Relaxed structures: Ti2CuAl

One point defect at a time was put into Ti2CuAl: Al vacancy (next to 6 Al, 3 Cu and 3 Ti); Ti vacancy (site 2 of 4); Ti vacancy (site 4 of 4). The perfect cell has 32 atoms. Its lattice was held, and the atoms relaxed.

Ti2CuAl (P3m1), relaxed in r2SCAN:
{"group": "P3m1", "cell": {"a": 2.842, "c": 17.642}, "sites": [["Al", "1a", 0, 0, 0.192], ["Al", "1a", 0, 0, 0.6906], ["Cu", "1a", 0, 0, 0.9421], ["Cu", "1c", "2/3", "1/3", 0.3044], ["Ti", "1a", 0, 0, 0.4298], ["Ti", "1c", "2/3", "1/3", 0.0623], ["Ti", "1c", "2/3", "1/3", 0.5582], ["Ti", "1c", "2/3", "1/3", 0.8207]]}

Ti2CuAl (P3m1), relaxed in PBEsol:
{"group": "P3m1", "cell": {"a": 2.815, "c": 17.588}, "sites": [["Al", "1a", 0, 0, 0.3096], ["Al", "1a", 0, 0, 0.808], ["Cu", "1a", 0, 0, 0.0581], ["Cu", "1c", "2/3", "1/3", 0.6951], ["Ti", "1a", 0, 0, 0.5702], ["Ti", "1c", "2/3", "1/3", 0.1793], ["Ti", "1c", "2/3", "1/3", 0.4419], ["Ti", "1c", "2/3", "1/3", 0.9378]]}

A neutral Al vacancy (next to 6 Al, 3 Cu and 3 Ti) in Ti2CuAl (P3m1), 32-atom cell, relaxed in r2SCAN:
{"group": "P3m1", "cell": {"a": 5.684, "c": 17.642}, "sites": [["Al", "1b", "1/3", "2/3", 0.6899], ["Al", "3d", 0.3294, 0.1647, 0.1934], ["Al", "3d", 0.3337, 0.1668, 0.69], ["Cu", "1b", "1/3", "2/3", 0.9449], ["Cu", "1c", "2/3", "1/3", 0.3033], ["Cu", "3d", 0.1662, 0.3324, 0.3053], ["Cu", "3d", 0.3358, 0.1679, 0.9417], ["Ti", "1b", "1/3", "2/3", 0.4283], ["Ti", "1c", "2/3", "1/3", 0.0638], ["Ti", "1c", "2/3", "1/3", 0.5567], ["Ti", "1c", "2/3", "1/3", 0.8201], ["Ti", "3d", 0.1584, 0.3168, 0.0633], ["Ti", "3d", 0.1681, 0.3361, 0.5574], ["Ti", "3d", 0.1707, 0.3413, 0.8209], ["Ti", "3d", 0.3315, 0.1658, 0.4284]]}

A neutral Al vacancy (next to 6 Al, 3 Cu and 3 Ti) in Ti2CuAl (P3m1), 32-atom cell, relaxed in PBEsol:
{"group": "P3m1", "cell": {"a": 5.631, "c": 17.588}, "sites": [["Al", "1a", 0, 0, 0.6897], ["Al", "3d", 0.0002, 0.5001, 0.6898], ["Al", "3d", 0.5009, 0.0018, 0.1937], ["Cu", "1a", 0, 0, 0.9444], ["Cu", "1b", "1/3", "2/3", 0.3043], ["Cu", "3d", 0.001, 0.5005, 0.9415], ["Cu", "3d", 0.3305, 0.1652, 0.3055], ["Ti", "1a", 0, 0, 0.4288], ["Ti", "1b", "1/3", "2/3", 0.0628], ["Ti", "1b", "1/3", "2/3", 0.5565], ["Ti", "1b", "1/3", "2/3", 0.8206], ["Ti", "3d", 0.3272, 0.1636, 0.8207], ["Ti", "3d", 0.3312, 0.1656, 0.5573], ["Ti", "3d", 0.3481, 0.174, 0.0634], ["Ti", "3d", 0.5007, 0.0014, 0.4283]]}

A neutral Ti vacancy (site 2 of 4) in Ti2CuAl (P3m1), 32-atom cell, relaxed in r2SCAN:
{"group": "P3", "cell": {"a": 5.684, "c": 17.642}, "sites": [["Al", "1b", "1/3", "2/3", 0.1946], ["Al", "1b", "1/3", "2/3", 0.687], ["Al", "3d", 0.3314, 0.1786, 0.6887], ["Al", "3d", 0.3331, 0.1824, 0.1961], ["Cu", "1b", "1/3", "2/3", 0.9435], ["Cu", "1c", "2/3", "1/3", 0.3068], ["Cu", "3d", 0.121, 0.3545, 0.3092], ["Cu", "3d", 0.3255, 0.1695, 0.9428], ["Ti", "1c", "2/3", "1/3", 0.0623], ["Ti", "1c", "2/3", "1/3", 0.5562], ["Ti", "1c", "2/3", "1/3", 0.8222], ["Ti", "3d", 0.1206, 0.333, 0.5551], ["Ti", "3d", 0.16, 0.3319, 0.0659], ["Ti", "3d", 0.1623, 0.3359, 0.8196], ["Ti", "3d", 0.378, 0.3308, 0.4284]]}

A neutral Ti vacancy (site 2 of 4) in Ti2CuAl (P3m1), 32-atom cell, relaxed in PBEsol:
{"group": "P3", "cell": {"a": 5.631, "c": 17.588}, "sites": [["Al", "1b", "1/3", "2/3", 0.1949], ["Al", "1b", "1/3", "2/3", 0.6867], ["Al", "3d", 0.3312, 0.1771, 0.6885], ["Al", "3d", 0.3329, 0.1804, 0.1958], ["Cu", "1b", "1/3", "2/3", 0.9432], ["Cu", "1c", "2/3", "1/3", 0.3074], ["Cu", "3d", 0.1221, 0.3496, 0.3097], ["Cu", "3d", 0.3278, 0.1691, 0.9428], ["Ti", "1c", "2/3", "1/3", 0.0625], ["Ti", "1c", "2/3", "1/3", 0.5563], ["Ti", "1c", "2/3", "1/3", 0.8218], ["Ti", "3d", 0.1213, 0.3333, 0.5545], ["Ti", "3d", 0.1619, 0.3328, 0.0654], ["Ti", "3d", 0.1625, 0.3347, 0.8198], ["Ti", "3d", 0.3781, 0.3314, 0.4292]]}

A neutral Ti vacancy (site 4 of 4) in Ti2CuAl (P3m1), 32-atom cell, relaxed in r2SCAN:
{"group": "P3", "cell": {"a": 5.684, "c": 17.642}, "sites": [["Al", "1c", "2/3", "1/3", 0.1877], ["Al", "1c", "2/3", "1/3", 0.6967], ["Al", "3d", 0.1314, 0.3341, 0.696], ["Al", "3d", 0.1635, 0.3352, 0.19], ["Cu", "1a", 0, 0, 0.3043], ["Cu", "1c", "2/3", "1/3", 0.9424], ["Cu", "3d", 0.057, 0.2771, 0.9324], ["Cu", "3d", 0.4966, 0.4937, 0.304], ["Ti", "1a", 0, 0, 0.0609], ["Ti", "1a", 0, 0, 0.5591], ["Ti", "1c", "2/3", "1/3", 0.4321], ["Ti", "3d", 0.0113, 0.5172, 0.0562], ["Ti", "3d", 0.1577, 0.3356, 0.4311], ["Ti", "3d", 0.4019, 0.3848, 0.8273], ["Ti", "3d", 0.485, 0.484, 0.5615]]}

A neutral Ti vacancy (site 4 of 4) in Ti2CuAl (P3m1), 32-atom cell, relaxed in PBEsol:
{"group": "P3", "cell": {"a": 5.631, "c": 17.588}, "sites": [["Al", "1c", "2/3", "1/3", 0.188], ["Al", "1c", "2/3", "1/3", 0.6964], ["Al", "3d", 0.133, 0.334, 0.6956], ["Al", "3d", 0.1635, 0.3347, 0.1902], ["Cu", "1a", 0, 0, 0.3049], ["Cu", "1c", "2/3", "1/3", 0.9425], ["Cu", "3d", 0.0636, 0.2818, 0.9326], ["Cu", "3d", 0.4966, 0.4939, 0.3045], ["Ti", "1a", 0, 0, 0.0608], ["Ti", "1a", 0, 0, 0.5589], ["Ti", "1c", "2/3", "1/3", 0.4318], ["Ti", "3d", 0.0106, 0.5168, 0.0564], ["Ti", "3d", 0.1572, 0.3353, 0.4309], ["Ti", "3d", 0.4041, 0.3861, 0.827], ["Ti", "3d", 0.4843, 0.4835, 0.5613]]}
